Relaxed structures: Cu2CdGeTe4

The amount of Bi in Cu2CdGeTe4 was varied, by putting it in place of one Te atom in cells of 64, 40 and 16 atoms. In each cell the atoms and the lattice relaxed.

Bi substituting for Te in Cu2CdGeTe4 (I-42m), 3.12% Bi, relaxed in r2SCAN:
64
Lattice="-12.3643 0.0085 -0.0009 -0.0085 12.3643 -0.0009 -6.1873 6.1873 -12.0188" pbc="T T T"
Cd -12.364 6.224 -11.989
Ge -15.467 9.279 -12.001
Cd -12.375 12.375 -12.003
Cd -6.224 12.364 -11.989
Ge -9.279 15.467 -12.001
Te -16.931 7.826 -10.356
Te -10.734 7.861 -10.367
Te -7.861 10.734 -10.367
Te -14.022 10.756 -10.355
Te -16.927 14.015 -10.366
Te -10.756 14.022 -10.355
Te -14.015 16.927 -10.366
Te -7.826 16.931 -10.356
Cu -15.472 6.193 -9.013
Cu -9.291 6.204 -9.028
Cu -12.377 9.302 -9.022
Cu -6.204 9.291 -9.028
Cu -15.481 12.385 -8.999
Cu -9.302 12.377 -9.022
Cu -12.385 15.481 -8.999
Cu -6.193 15.472 -9.013
Te -10.92 4.755 -7.652
Te -7.647 7.647 -7.664
Te -13.834 7.663 -7.683
Te -10.917 10.917 -7.661
Te -4.755 10.92 -7.652
Te -7.663 13.834 -7.683
Te -4.725 4.725 -7.642
Te -13.84 13.84 -7.649
Cd -9.268 3.119 -6.035
Cd -3.095 3.095 -5.971
Ge -12.389 6.216 -6.012
Ge -6.192 6.192 -6.006
Cd -9.281 9.281 -6.009
Cd -3.119 9.268 -6.035
Ge -12.373 12.373 -6.012
Ge -6.216 12.389 -6.012
Te -7.63 4.714 -4.354
Te -10.9 7.642 -4.354
Te -4.714 7.63 -4.354
Te -13.809 10.868 -4.376
Te -7.642 10.9 -4.354
Te -10.868 13.809 -4.376
Te -13.805 4.733 -4.337
Te -4.733 13.805 -4.337
Cu -12.243 3.164 -3.082
Cu -3.164 12.243 -3.082
Cu -6.159 3.098 -2.98
Cu -9.256 6.182 -3.01
Cu -3.098 6.159 -2.98
Cu -12.343 9.269 -2.981
Cu -6.182 9.256 -3.01
Cu -9.269 12.343 -2.981
Bi -1.596 1.596 -1.855
Te -7.819 1.645 -1.646
Te -10.718 4.586 -1.621
Te -4.562 4.562 -1.598
Te -7.812 7.812 -1.645
Te -1.645 7.819 -1.646
Te -10.736 10.736 -1.614
Te -4.586 10.718 -1.621
Ge -3.029 3.029 -0.063
Cd -0.059 0.059 -0.046
Ge -9.273 9.273 -0.001

Bi substituting for Te in Cu2CdGeTe4 (I-42m), 3.12% Bi, relaxed in PBEsol:
64
Lattice="-12.2505 0.014 0.0006 -0.014 12.2505 0.0006 -6.1317 6.1317 -11.9361" pbc="T T T"
Cd -12.26 6.177 -11.908
Ge -15.327 9.198 -11.915
Cd -12.27 12.27 -11.916
Cd -6.177 12.26 -11.908
Ge -15.323 15.323 -11.933
Ge -9.198 15.327 -11.915
Te -16.798 7.748 -10.266
Te -10.647 7.785 -10.281
Te -7.785 10.647 -10.281
Te -13.887 10.678 -10.264
Te -16.79 13.885 -10.277
Te -10.678 13.887 -10.264
Te -13.885 16.79 -10.277
Te -7.748 16.798 -10.266
Cu -9.209 6.153 -8.963
Cu -12.265 9.225 -8.961
Cu -6.153 9.209 -8.963
Cu -9.225 12.265 -8.961
Cu -15.338 6.141 -8.95
Cu -15.347 12.28 -8.935
Cu -12.28 15.347 -8.935
Cu -6.141 15.338 -8.95
Te -10.811 4.707 -7.612
Te -4.673 4.673 -7.6
Te -13.722 7.611 -7.649
Te -7.594 7.594 -7.624
Te -10.81 10.81 -7.621
Te -4.707 10.811 -7.612
Te -13.734 13.734 -7.611
Te -7.611 13.722 -7.649
Cd -9.18 3.096 -5.994
Ge -6.14 6.14 -5.958
Ge -12.281 6.165 -5.97
Cd -9.201 9.201 -5.97
Cd -3.096 9.18 -5.994
Ge -12.266 12.266 -5.97
Ge -6.165 12.281 -5.97
Cd -3.067 3.067 -5.934
Te -13.688 4.679 -4.288
Te -7.57 4.653 -4.301
Te -10.787 7.581 -4.308
Te -4.653 7.57 -4.301
Te -13.69 10.75 -4.328
Te -7.581 10.787 -4.308
Te -10.75 13.69 -4.328
Te -4.679 13.688 -4.288
Cu -12.108 3.143 -3.072
Cu -3.143 12.108 -3.072
Cu -6.095 3.07 -2.956
Cu -9.172 6.122 -2.99
Cu -3.07 6.095 -2.956
Cu -12.225 9.181 -2.959
Cu -6.122 9.172 -2.99
Cu -9.181 12.225 -2.959
Bi -1.574 1.574 -1.87
Te -7.738 1.625 -1.652
Te -7.734 7.734 -1.651
Te -1.625 7.738 -1.652
Te -4.53 4.53 -1.592
Te -10.637 4.567 -1.613
Te -4.567 10.637 -1.613
Te -10.653 10.653 -1.615
Ge -2.997 2.997 -0.061
Cd -0.053 0.053 -0.04

Bi substituting for Te in Cu2CdGeTe4 (I-42m), 5% Bi, relaxed in r2SCAN:
40
Lattice="-3.0831 9.2937 -6.0068 9.2686 3.097 -6.0182 -9.2551 -3.092 -5.9948" pbc="T T T"
Cu -3.082 6.163 -14.996
Cu -0.016 9.282 -15.021
Te -1.634 7.824 -13.663
Te 1.613 10.729 -13.653
Te -4.542 4.566 -13.611
Ge -3.018 3.044 -12.051
Cd -6.191 6.205 -12.025
Cd -0.028 6.188 -11.979
Ge 3.099 9.29 -11.998
Te 1.628 1.639 -10.359
Te -4.522 7.809 -10.376
Te 1.646 7.813 -10.359
Te -4.531 1.678 -10.34
Te -7.797 4.575 -10.349
Te -1.652 4.559 -10.344
Te 4.553 10.743 -10.343
Cu -3.086 0.011 -9.009
Cu -6.16 3.129 -8.983
Cu 0.007 3.111 -9.011
Cu -3.061 6.217 -8.98
Cu 3.121 6.193 -8.999
Cu 0.022 9.283 -9.013
Bi 7.686 4.707 -7.839
Te -1.452 1.472 -7.658
Te 1.472 4.737 -7.658
Te -4.729 -1.435 -7.649
Te -7.63 1.51 -7.633
Te -4.694 4.754 -7.635
Te -1.445 7.69 -7.635
Ge -6.193 0.016 -5.991
Ge 0.002 0.007 -6.013
Cd -3.081 3.093 -5.984
Cd 3.126 3.141 -6
Cd 9.196 3.124 -6.038
Ge 0.005 6.21 -6.02
Te 1.499 1.456 -4.383
Te -1.434 4.742 -4.356
Te -4.697 1.446 -4.327
Cu 0.093 3.162 -3.079
Cu -3.139 -0.105 -3.041

Bi substituting for Te in Cu2CdGeTe4 (I-42m), 5% Bi, relaxed in PBEsol:
40
Lattice="-3.0684 9.2158 -5.9716 9.1973 3.0628 -5.9816 -9.1805 -3.0485 -5.9482" pbc="T T T"
Cu -3.058 6.122 -14.895
Cu -0.019 9.216 -14.931
Te -1.617 7.764 -13.59
Te 1.58 10.659 -13.571
Te -4.525 4.569 -13.518
Ge -3.015 3.027 -11.967
Cd -6.169 6.181 -11.942
Cd -0.043 6.156 -11.901
Ge 3.068 9.207 -11.919
Te 1.602 1.611 -10.281
Te -1.624 4.527 -10.266
Te -7.726 4.563 -10.26
Te -4.486 7.725 -10.291
Te 1.625 7.722 -10.269
Te 4.528 10.662 -10.26
Te -4.511 1.657 -10.246
Cu 0.014 3.086 -8.957
Cu 0.025 9.193 -8.957
Cu -3.055 0.02 -8.945
Cu -6.125 3.103 -8.923
Cu 3.112 6.138 -8.936
Cu -3.032 6.156 -8.922
Bi 7.635 4.656 -7.802
Te -4.683 -1.412 -7.612
Te -7.603 1.529 -7.583
Te -1.455 1.489 -7.621
Te -4.659 4.709 -7.607
Te 1.472 4.69 -7.631
Te -1.453 7.64 -7.602
Ge -0.001 0.021 -5.975
Cd -3.07 3.077 -5.957
Cd 3.088 3.12 -5.965
Cd 9.13 3.072 -5.999
Ge -0.003 6.153 -5.981
Ge -6.149 0.037 -5.945
Te 1.513 1.446 -4.335
Te -4.632 1.456 -4.272
Te -1.449 4.684 -4.31
Cu 0.106 3.132 -3.085
Cu -3.107 -0.126 -3.04

Bi substituting for Te in Cu2CdGeTe4 (I-42m), 12.5% Bi, relaxed in r2SCAN:
16
Lattice="-3.0786 -3.0701 6.0684 3.0701 3.0786 6.0684 -6.1922 6.1922 0.0088" pbc="T T T"
Cu -2.988 0.092 2.95
Cu -0.092 2.988 2.95
Cu -6.188 3.093 3.089
Cu -3.093 6.188 3.089
Te -4.747 4.747 4.44
Te -1.493 1.493 4.479
Ge -0.006 0.006 6.105
Cd -3.135 3.135 6.156
Te -4.763 1.471 7.763
Te -7.644 4.703 7.754
Te -1.471 4.763 7.763
Te -4.703 7.644 7.754
Bi -1.613 1.613 10.304
Te -4.57 4.57 10.531
Cd -0.052 0.052 12.075
Ge -3.058 3.058 12.096

Bi substituting for Te in Cu2CdGeTe4 (I-42m), 12.5% Bi, relaxed in PBEsol:
16
Lattice="-3.0519 -3.0385 6.0256 3.0385 3.0519 6.0256 -6.1387 6.1387 0.0137" pbc="T T T"
Cu -2.947 0.099 2.923
Cu -0.099 2.947 2.923
Cu -6.13 3.066 3.073
Cu -3.066 6.13 3.073
Te -1.5 1.5 4.445
Te -4.699 4.699 4.396
Ge -0.009 0.009 6.065
Cd -3.116 3.116 6.113
Te -4.714 1.471 7.725
Te -7.592 4.647 7.722
Te -1.471 4.714 7.725
Te -4.647 7.592 7.722
Bi -1.6 1.6 10.21
Te -4.547 4.547 10.447
Cd -0.056 0.056 11.995
Ge -3.035 3.035 12.013
